Mn6S4SeTe (Cm)

Mn6S4SeTe was derived from Cd6S4SeTe (Cm; itself made from CdS by substitution) by replacing Cd by Mn.

Structure relaxed by r2SCAN in our DFT code. Also run on that structure: the hybrid HSE06 (our DFT code). Relaxed separately: PBEsol (our DFT code).

Computing times, on virtual CPUs of a shared AMD EPYC server
Method | k-points | One run
r2SCAN (our DFT code) | 7×5×7 | 2.9 min on 6 CPUs
r2SCAN (GPAW) | 7×5×7 | not given
PBEsol (our DFT code) | 7×5×7 | 4.9 min on 2 CPUs
r2SCAN+rVV10 (our DFT code) | 7×5×7 | 2.8 min on 4 CPUs
HSE06 (our DFT code) | 4×3×4 | 3.1 min on 6 CPUs
PBEsol+DMFT (w2dynamics) | 8×6×8 | not given
One run is the wall time to compute the 12-atom cell from scratch, at fixed geometry with those k-points, plus any analysis of its bands, orbitals and charges, which differs between methods. DMFT's k-points and times are for primitive cells, which can have fewer atoms, and one run covers its bands and all the iterations of its loop.

Spin-orbit coupling is left out of the properties listed below, though the crystal holds Te. The formation energy's elemental references include antiferromagnetic fcc Mn and the S8 molecule. Bulk Mn6S4SeTe was computed with parallel spins. At its relaxed geometry under PBEsol, the lower of two antiparallel starts ends about 325 meV per magnetic atom lower, so the moment, gap and stability given are not the ground state's.

The crystal is monoclinic (Cm). Its primitive cell in fractional coordinates:
a, b, c = 4.11, 7.105, 10.86 Å; α, β, γ = 108.89°, 100.91°, 90°
S 0.8738 0.8784 0.7477
S 0.7043 0.3751 0.4086
S 0.2065 0.8661 0.4129
S 0.0447 0.3731 0.0893
Se 0.545 0.8844 0.0901
Mn 0.9968 0.0056 0.9936
Mn 0.5116 0.5041 0.0231
Mn 0.3278 0.9682 0.6556
Mn 0.8246 0.5195 0.6493
Mn 0.6731 0.0068 0.3463
Mn 0.1658 0.496 0.3317
Te 0.376 0.3727 0.7519

Property | r2SCAN | HSE06 | PBEsol
Band gap (eV) | 0.41 | 1.32 | 0.00
Formation energy (eV/atom) | −0.922 | n/a | −0.229
Spin moment per atom (μB) | 2.50 | 2.50 | 2.32
Volume per atom (Å³) | 24.50 | n/a | 22.27

In r2SCAN the valence edge is mainly Te p and Mn d; the conduction edge is mainly Mn d. Dynamical mean-field theory (PBEsol+DMFT in w2dynamics; U = 6 eV and J = 0.76 eV on Mn d; a static U of 3 eV on S p and 3 eV on Se p and 2 eV on Te p) describes the paramagnet at 600 K. Such results depend on U and J, and a gap is typically 0.6 eV off. The paramagnet is an insulator, whose gap is set by a wide band with few states. It has a gap of about 2.2 eV and unscreened d moments of up to 4.8 μB.

At 0 K, the machine-learned potential PET-OMat-S finds no imaginary vibration in a supercell of 24 atoms.